Crystal record: NiCuAl4 (Cmmm)

NiCuAl4 was built from PtCuAl4 (Cmmm; itself made from Al2Cu by substitution) by replacing Pt by Ni.

How was it computed?
GPAW relaxed the cell in PBEsol, with GPAW's PBE PAW data sets, plane waves to 600 eV, Gaussian smearing of 0.1 eV. A copy was also relaxed with the machine-learned potential PET-OMat-S.

Computing times, on virtual CPUs of a shared server
Method | k-points | One run
PBEsol (GPAW) | 8×8×9 | 2.7 min on 2 CPUs
r2SCAN (VASP) | 8×8×9 | not given
PET-OMat-S | n/a | under 1 s on 1 CPU
One run is the wall time to compute the 6-atom cell from scratch, at fixed geometry with those k-points, plus any analysis of its bands, orbitals and charges, which differs between methods.

A machine-learned potential finds that this structure, once disturbed, distorts and gains at least 70 meV per atom. The density of states is a broadened average over interpolated bands, and can be 20% or more from the value at the Fermi level itself. The properties listed below are for a state with no moment on Ni.

Where are the atoms?
The crystal is orthorhombic (Cmmm). Its primitive cell in extended XYZ format, in Å:
6
Lattice="2.7457 -4.1042 0 2.7457 4.1042 0 0 0 4.1026" pbc="T T T"
Al 1.337 0 2.051
Al 1.373 2.052 0
Al 4.154 0 2.051
Al 1.373 -2.052 0
Cu 2.746 0 0
Ni 0 0 0

What does the calculation predict?
Method | Formation energy (eV/atom) | Volume per atom (Å³) | Density of states at E_F (states/eV per atom)
PBEsol | −0.220 | 15.41 | 0.35
PET-OMat-S | −0.225 | 15.61 | n/a

It has no band gap in PBEsol, and the states at the Fermi level are mainly Ni d and Al p.

What is known of its stability?
At 0 K, PET-OMat-S finds it unstable, with imaginary vibration at the zone centre (down to 115i cm⁻¹).